Relaxed structures: SrZrPd2Sb2

The amount of Au in SrZrPd2Sb2 was varied, by putting it in place of one Pd atom (8-fold site) in cells of 42, 24 and 12 atoms. In each cell the atoms and the lattice relaxed.

Au substituting for Pd (8-fold site) in SrZrPd2Sb2 (R3m), 7.14% Au, relaxed in PBEsol (VASP):
{"group": "R3", "cell": {"a": 12.034, "c": 23.955}, "sites": [["Au", "3a", 0, 0, 0.8327], ["Pd", "3a", 0, 0, 0.3561], ["Pd", "9b", 0.0475, 0.2379, 0.4979], ["Pd", "9b", 0.048, 0.2384, 0.0218], ["Pd", "9b", 0.1432, 0.7146, 0.3568], ["Pd", "9b", 0.1435, 0.7143, 0.8311], ["Sb", "3a", 0, 0, 0.2053], ["Sb", "3a", 0, 0, 0.7159], ["Sb", "9b", 0.0468, 0.2378, 0.3853], ["Sb", "9b", 0.049, 0.2433, 0.8738], ["Sb", "9b", 0.143, 0.7145, 0.7185], ["Sb", "9b", 0.1431, 0.7148, 0.205], ["Sr", "3a", 0, 0, 0.9625], ["Sr", "9b", 0.0479, 0.2375, 0.6282], ["Sr", "9b", 0.1418, 0.712, 0.9618], ["Zr", "3a", 0, 0, 0.4625], ["Zr", "9b", 0.0481, 0.238, 0.1286], ["Zr", "9b", 0.14, 0.7147, 0.463]]}

Au substituting for Pd (8-fold site) in SrZrPd2Sb2 (R3m), 12.5% Au, relaxed in PBEsol (VASP):
{"group": "R3m", "cell": {"a": 9.112, "c": 23.969}, "sites": [["Au", "3a", 0, 0, 0.1172], ["Pd", "3a", 0, 0, 0.6424], ["Pd", "9b", 0.1667, 0.3335, 0.4502], ["Pd", "9b", 0.1668, 0.3335, 0.975], ["Sb", "3a", 0, 0, 0.0008], ["Sb", "3a", 0, 0, 0.491], ["Sb", "9b", 0.0058, 0.5029, 0.4923], ["Sb", "9b", 0.1667, 0.3334, 0.3376], ["Sr", "3a", 0, 0, 0.2479], ["Sr", "9b", 0.0032, 0.5016, 0.2475], ["Zr", "3a", 0, 0, 0.7486], ["Zr", "9b", 0.1693, 0.3386, 0.0813]]}

Au substituting for Pd (8-fold site) in SrZrPd2Sb2 (R3m), 25% Au, relaxed in PBEsol (VASP):
12
Lattice="-4.5609 0 0 2.2805 -3.9499 0 -2.2805 -1.3166 16.2021" pbc="T T T"
Sb -2.28 -3.95 0.006
Zr 0 -2.633 1.993
Au -2.28 -3.95 2.862
Sb -2.28 -1.317 3.948
Sr -2.28 -3.95 6.063
Pd -2.28 -1.317 7.53
Sb -4.561 -2.633 8.208
Zr -2.28 -1.317 10.072
Pd -4.561 -2.633 10.913
Sb -2.28 -3.95 11.861
Sr -4.561 -2.633 14.056
Pd -2.28 -3.95 15.649
